Relaxed structures: MgZn4S5

The outermost plane of S on both faces of a (11-20) film of MgZn4S5 was replaced by O, Se or Te. The film has 40 atoms in its cell. They relaxed, at the in-plane lattice that an earlier step gave it.

A (11-20) film of MgZn4S5, about 8 Å thick (on the ordered crystal's own axes), relaxed in PBE:
40
Lattice="16.0442 0 0 -0.9396 6.659 0 0 0 18.824" pbc="T T F"
S 7.724 6.65 6.253
S 5.266 1.944 6.39
S 11.743 2.706 6.363
S 1.889 3.703 6.394
S 14.48 5.444 6.442
Mg 9.442 2.187 6.729
Zn 6.514 0.132 6.956
Zn 3.075 1.859 7.003
Zn -0.303 3.623 6.976
Zn 12.391 4.774 7.023
Zn 12.564 1.758 8.321
Zn 5.874 3.086 8.325
Zn 2.469 4.877 8.321
Mg 8.688 5.732 8.28
S 8.224 3.355 8.448
Zn 15.054 6.625 8.352
S 2.303 0.312 8.51
S 14.921 2.075 8.477
S 4.81 5.219 8.482
S 11.157 6.079 8.484
S 5.28 1.89 10.342
S 11.626 2.75 10.34
S 1.833 3.641 10.314
S 14.452 5.404 10.347
S 8.694 0.025 10.376
Zn 2.939 1.547 10.503
Mg 9.158 2.403 10.544
Zn 15.524 3.295 10.472
Zn 12.094 5.088 10.503
Zn 5.404 6.415 10.499
Zn 0.167 0.293 11.848
Zn 12.861 1.445 11.801
Zn 2.605 5.189 11.821
Zn 6.044 3.461 11.868
Mg 8.973 5.516 12.095
S 2.358 0.374 12.43
S 14.95 2.115 12.382
S 4.796 5.274 12.434
S 11.273 6.035 12.461
S 8.194 3.321 12.571

A (11-20) film of MgZn4S5, about 8 Å thick (on the ordered crystal's own axes), with O for the outermost S, relaxed in PBE:
40
Lattice="16.0442 0 0 -0.9396 6.659 0 0 0 19.3181" pbc="T T F"
O 8.556 0.708 7.299
O 5.144 2.012 7.331
O 11.582 2.71 7.338
O 1.879 3.453 7.327
Mg 9.683 2.309 7.357
O 14.528 4.748 7.388
Zn 6.635 0.771 7.463
Zn 3.203 2.018 7.501
Zn -0.046 3.456 7.517
Zn 12.657 4.293 7.541
Zn 2.475 4.873 8.539
Mg 8.467 6.069 8.486
S 2.232 0.218 8.637
Zn 12.52 1.538 8.605
S 14.906 1.706 8.614
Zn 5.787 3.331 8.635
S 8.125 3.678 8.609
S 4.785 5.462 8.573
S 11.116 5.894 8.56
Zn 14.991 6.233 8.588
Zn 6.257 0.002 10.683
S 8.595 0.348 10.709
S 5.255 2.133 10.745
Zn 15.46 2.904 10.73
S 1.763 3.547 10.681
Zn 12.05 4.868 10.713
S 14.436 5.036 10.704
Zn 2.945 1.543 10.78
S 11.586 2.565 10.758
Mg 8.937 2.739 10.832
Zn 0.424 0.126 11.801
Zn 13.127 0.964 11.777
Zn 2.733 5.347 11.817
O 14.997 1.418 11.93
Zn 6.165 4.101 11.855
O 2.349 0.124 11.991
O 8.086 4.037 12.019
O 4.674 5.342 11.987
Mg 9.213 5.639 11.961
O 11.112 6.04 11.98

A (11-20) film of MgZn4S5, about 8 Å thick (on the ordered crystal's own axes), with Se for the outermost S, relaxed in PBE:
40
Lattice="16.0442 0 0 -0.9396 6.659 0 0 0 19.3181" pbc="T T F"
Se 7.807 6.435 6.28
Se 11.77 2.709 6.418
Se 5.326 1.912 6.453
Se 1.896 3.773 6.45
Se 14.466 5.658 6.488
Mg 9.377 2.122 6.911
Zn 5.588 6.622 7.141
Zn 3.054 1.822 7.204
Zn -0.381 3.691 7.169
Zn 12.318 4.896 7.205
Mg 8.728 5.63 8.525
Zn 15.991 0.084 8.593
Zn 12.557 1.812 8.561
Zn 5.891 3.019 8.572
Zn 2.467 4.892 8.56
S 14.908 2.19 8.747
S 8.244 3.253 8.716
S 4.82 5.153 8.749
S 2.309 0.339 8.779
S 11.151 6.128 8.764
S 1.839 3.669 10.539
S 5.289 1.823 10.569
S 11.62 2.798 10.554
S 14.438 5.519 10.572
S 7.774 6.582 10.602
Zn 15.521 3.413 10.725
Zn 5.421 6.348 10.746
Zn 2.937 1.563 10.758
Mg 9.198 2.301 10.793
Zn 12.087 5.141 10.757
Zn 0.089 0.361 12.149
Zn 12.788 1.566 12.113
Zn 2.584 5.151 12.114
Zn 6.058 3.292 12.177
Mg 8.907 5.452 12.407
Se 14.935 2.329 12.83
Se 2.366 0.444 12.868
Se 4.856 5.242 12.865
Se 11.3 6.038 12.9
Se 8.276 3.106 13.038

A (11-20) film of MgZn4S5, about 8 Å thick (on the ordered crystal's own axes), with Te for the outermost S, relaxed in PBE:
40
Lattice="16.0442 0 0 -0.9396 6.659 0 0 0 19.3181" pbc="T T F"
Te 7.966 6.053 5.951
Te 5.457 1.808 6.213
Te 11.739 2.755 6.167
Te 1.901 3.857 6.183
Te 14.428 6.02 6.211
Mg 9.179 2.009 6.779
Zn 5.649 6.302 7.03
Zn 3.045 1.772 7.136
Zn -0.511 3.84 7.08
Zn 12.192 5.112 7.092
Zn 12.545 1.916 8.54
Zn 2.471 4.924 8.536
Mg 8.827 5.437 8.521
Zn 15.985 0.309 8.58
Zn 5.932 2.902 8.591
S 2.324 0.39 8.805
S 14.885 2.41 8.774
S 8.283 3.07 8.765
S 4.84 5.027 8.765
S 11.147 6.228 8.807
S 11.617 2.898 10.511
S 1.854 3.719 10.513
S 14.415 5.74 10.544
S 5.31 1.698 10.553
S 7.813 6.4 10.553
Zn 15.516 3.639 10.738
Zn 5.463 6.231 10.727
Zn 2.94 1.594 10.782
Mg 9.297 2.108 10.797
Zn 12.075 5.246 10.778
Zn -0.041 0.51 12.238
Zn 12.662 1.782 12.226
Zn 2.576 5.101 12.182
Zn 6.119 2.972 12.288
Mg 8.71 5.339 12.539
Te 2.371 0.528 13.135
Te 14.898 2.691 13.107
Te 4.987 5.138 13.105
Te 11.269 6.084 13.151
Te 8.436 2.723 13.367
